Relaxed structures: InGaAlSb3

In InGaAlSb3, one Al atom in 4 was replaced by Mg, Si or Zn. All runs used one cell of 24 atoms, in which the atoms and the lattice relaxed.

Mg substituting for Al in InGaAlSb3 (P3m1), 1 in 4, relaxed in PBEsol (VASP):
{"group": "P3m1", "cell": {"a": 8.863, "c": 10.949}, "sites": [["Al", "3d", 0.004, 0.502, 0.6765], ["Ga", "1c", "2/3", "1/3", 0.99], ["Ga", "3d", 0.1691, 0.3382, 0.9947], ["In", "1b", "1/3", "2/3", 0.3362], ["In", "3d", 0.3332, 0.1666, 0.3248], ["Mg", "1a", 0, 0, 0.6736], ["Sb", "1a", 0, 0, 0.4218], ["Sb", "1b", "1/3", "2/3", 0.0805], ["Sb", "1c", "2/3", "1/3", 0.748], ["Sb", "3d", 0.1696, 0.3393, 0.754], ["Sb", "3d", 0.3348, 0.1674, 0.0687], ["Sb", "3d", 0.5016, 0.0032, 0.4313]]}

Si substituting for Al in InGaAlSb3 (P3m1), 1 in 4, spin-polarized, relaxed in PBEsol (VASP):
{"group": "P3m1", "cell": {"a": 8.893, "c": 10.831}, "sites": [["Al", "3d", 0.5014, 0.0028, 0.6713], ["Ga", "1c", "2/3", "1/3", 0.9998], ["Ga", "3d", 0.165, 0.33, 0.9964], ["In", "1b", "1/3", "2/3", 0.3242], ["In", "3d", 0.3343, 0.1671, 0.3333], ["Sb", "1a", 0, 0, 0.4338], ["Sb", "1b", "1/3", "2/3", 0.064], ["Sb", "1c", "2/3", "1/3", 0.753], ["Sb", "3d", 0.0029, 0.5015, 0.4268], ["Sb", "3d", 0.1657, 0.3314, 0.7494], ["Sb", "3d", 0.3325, 0.1663, 0.0732], ["Si", "1a", 0, 0, 0.6744]]}

Zn substituting for Al in InGaAlSb3 (P3m1), 1 in 4, relaxed in PBEsol (VASP):
{"group": "P3m1", "cell": {"a": 8.811, "c": 10.89}, "sites": [["Al", "3d", 0.0037, 0.5019, 0.676], ["Ga", "1c", "2/3", "1/3", 0.9935], ["Ga", "3d", 0.1678, 0.3356, 0.9915], ["In", "1b", "1/3", "2/3", 0.3317], ["In", "3d", 0.3283, 0.1642, 0.3276], ["Sb", "1a", 0, 0, 0.4373], ["Sb", "1b", "1/3", "2/3", 0.0744], ["Sb", "1c", "2/3", "1/3", 0.7499], ["Sb", "3d", 0.1637, 0.3275, 0.7493], ["Sb", "3d", 0.3326, 0.1663, 0.0705], ["Sb", "3d", 0.5013, 0.0025, 0.4305], ["Zn", "1a", 0, 0, 0.677]]}
